Relaxed structures: TiC

One point defect at a time was put into TiC: C vacancy; Ti vacancy; H interstitial. The perfect cell has 32 atoms. Its lattice was held, and the atoms relaxed.

A neutral C vacancy in TiC (F-43m), 32-atom cell, relaxed in LDA (VASP):
{"group": "I-43m", "cell": {"a": 9.304}, "sites": [["C", "6b", 0, 0, 0.5], ["C", "24g", 0.0032, 0.2477, 0.2477], ["Ti", "8c", 0.1235, 0.1235, 0.1235], ["Ti", "24g", 0.1243, 0.1243, 0.6256]]}

A neutral Ti vacancy in TiC (F-43m), 32-atom cell, spin-polarized, relaxed in LDA (VASP):
{"group": "I-43m", "cell": {"a": 9.304}, "sites": [["C", "8c", 0.1465, 0.1465, 0.8535], ["C", "24g", 0.1216, 0.3751, 0.6249], ["Ti", "6b", 0, 0, 0.5], ["Ti", "24g", 0.0029, 0.2534, 0.2534]]}

A neutral H interstitial in TiC (F-43m), 32-atom cell, relaxed in LDA (VASP):
{"group": "R3m", "cell": {"a": 13.158, "c": 8.057}, "sites": [["C", "3a", 0, 0, 0.0113], ["C", "9b", 0.001, 0.5005, 0.9934], ["C", "9b", 0.0819, 0.1638, 0.6645], ["C", "9b", 0.1656, 0.0828, 0.3264], ["C", "18c", 0, 0.2517, 0.993], ["H", "3a", 0, 0, 0.1551], ["Ti", "3a", 0, 0, 0.7545], ["Ti", "9b", 0.0836, 0.1671, 0.4137], ["Ti", "9b", 0.1668, 0.3335, 0.0771], ["Ti", "9b", 0.175, 0.0875, 0.078], ["Ti", "18c", 0.0844, 0.4166, 0.4103]]}
